Crystal record: ScZn4As2 (P42/mnm)

This crystal was built from ScCu4P2 (P42/mnm) by replacing P by As, then replacing Cu by Zn.

We optimised the atoms and lattice with plane-wave r2SCAN in VASP, keeping the symmetry. We then ran the hybrid HSE06 (VASP) on the result. For comparison we relaxed it with PBEsol (VASP) and the machine-learned potential MACE-MPA-0.

Computing times, on virtual CPUs of a shared Intel Xeon server
Method | k-points | One run
r2SCAN (VASP) | 4×4×8 | 3.5 min on 12 CPUs
PBEsol (VASP) | 4×4×8 | 3.4 min on 2 CPUs
HSE06 (VASP) | 4×4×8 | 53 min on 16 CPUs
MACE-MPA-0 | n/a | under 1 s on 1 CPU
One run is the wall time to compute the 14-atom cell from scratch, at fixed geometry with those k-points, plus any analysis of its bands, orbitals and charges, which differs between methods. HSE06 (VASP) takes its exact exchange from every second k-point along each axis.

A machine-learned potential finds that this structure, once disturbed, distorts and gains at least 129 meV per atom. HSE06 tends to make a metal's bands too wide and its moments too large, so a GGA is often nearer to measurement. The density of states is a broadened average over interpolated bands, and can be 20% or more from the value at the Fermi level itself.

data_ScZn4As2
_symmetry_space_group_name_H-M 'P42/mnm'
_symmetry_Int_Tables_number 136
_cell_length_a 8.094
_cell_length_b 8.094
_cell_length_c 3.817
_cell_angle_alpha 90
_cell_angle_beta 90
_cell_angle_gamma 90
loop_
_atom_site_label
_atom_site_fract_x
_atom_site_fract_y
_atom_site_fract_z
As1 0.3239 0.3239 0
Sc1 0 0 0
Zn1 0.1368 0.5958 0

Method | Formation energy (eV/atom) | Volume per atom (Å³) | Density of states within 0.4 eV of E_F (states/eV per atom)
r2SCAN | −0.160 | 17.86 | 0.46
HSE06 | n/a | n/a | 0.38
PBEsol | −0.137 | 17.39 | 0.48
MACE-MPA-0 | −0.141 | 18.39 | n/a

It has no band gap in r2SCAN, and the states at the Fermi level are mainly Sc d and Zn s. It has none in HSE06 either.

At 0 K, MACE-MPA-0 finds it unstable against strain.